Relaxed structures: CoSbS

Films of CoSbS with (001) faces were cut to different thicknesses. Each has the bulk's composition, and bare surfaces. The in-plane lattice was held at the bulk's, and all atoms relaxed.

CoSbS (Pbca), relaxed in PBEsol (VASP):
{"group": "Pbca", "cell": {"a": 5.751, "b": 5.887, "c": 11.513}, "sites": [["Co", "8c", 0.016, 0.1669, 0.3855], ["S", "8c", 0.1356, 0.6843, 0.9355], ["Sb", "8c", 0.12, 0.0494, 0.1803]]}

The (001) surface of CoSbS (Pbca), 5.8 Å film, relaxed in PBEsol (VASP):
12
Lattice="5.7501 0 0 0 5.8869 0 0 0 17.1524" pbc="T T F"
Sb 2.107 0.058 6.543
Sb 0.768 3.002 6.543
Co 2.916 2.176 7.568
Co 5.71 5.119 7.568
S 4.953 1.309 7.696
S 3.673 4.253 7.696
S 2.078 1.634 9.457
S 0.797 4.578 9.457
Co 0.04 0.768 9.585
Co 2.835 3.711 9.585
Sb 4.982 2.885 10.609
Sb 3.643 5.829 10.609

The (001) surface of CoSbS (Pbca), 11.5 Å film, relaxed in PBEsol (VASP):
24
Lattice="5.7501 0 0 0 5.8869 0 0 0 22.9093" pbc="T T F"
Sb 2.11 0.078 6.59
Sb 0.765 3.022 6.59
Co 2.926 2.201 7.669
Co 5.699 5.144 7.669
S 4.975 1.308 7.756
S 3.65 4.251 7.756
S 2.042 1.605 9.416
S 0.833 4.548 9.416
Co 0.091 0.696 9.868
Co 2.784 3.64 9.868
Sb 5.041 2.942 10.66
Sb 3.584 5.886 10.66
Sb 2.166 2.942 12.25
Sb 0.709 5.886 12.25
Co 2.966 0.696 13.041
Co 5.659 3.64 13.041
S 4.917 1.605 13.493
S 3.708 4.548 13.493
S 2.1 1.308 15.153
Co 0.051 2.201 15.24
S 0.775 4.251 15.153
Co 2.824 5.144 15.24
Sb 4.985 0.078 16.319
Sb 3.64 3.022 16.319

The (001) surface of CoSbS (Pbca), 17.3 Å film, relaxed in PBEsol (VASP):
36
Lattice="5.7501 0 0 0 5.8869 0 0 0 28.6662" pbc="T T F"
Sb 2.11 0.424 6.594
Sb 0.765 3.367 6.594
Co 2.924 2.547 7.667
Co 5.701 5.491 7.667
S 4.977 1.655 7.756
S 3.648 4.598 7.756
S 2.047 1.944 9.416
S 0.828 4.888 9.416
Co 0.096 1.038 9.868
Co 2.779 3.981 9.868
Sb 3.591 0.337 10.66
Sb 5.034 3.281 10.66
Sb 0.687 0.301 12.257
Sb 2.188 3.244 12.257
Co 2.964 0.992 13.015
Co 5.661 3.935 13.015
S 4.963 1.868 13.59
S 3.662 4.811 13.59
S 2.088 1.076 15.076
S 0.787 4.019 15.076
Co 0.089 1.952 15.651
Co 2.786 4.895 15.651
Sb 3.562 2.643 16.409
Sb 5.063 5.586 16.409
Sb 0.716 2.606 18.007
Sb 2.159 5.549 18.007
Co 2.971 1.906 18.798
Co 5.654 4.849 18.798
S 4.922 0.999 19.25
S 3.703 3.943 19.25
S 2.102 1.289 20.91
S 0.773 4.232 20.91
Co 0.049 0.396 21
Co 2.826 3.34 21
Sb 4.985 2.52 22.072
Sb 3.64 5.463 22.072
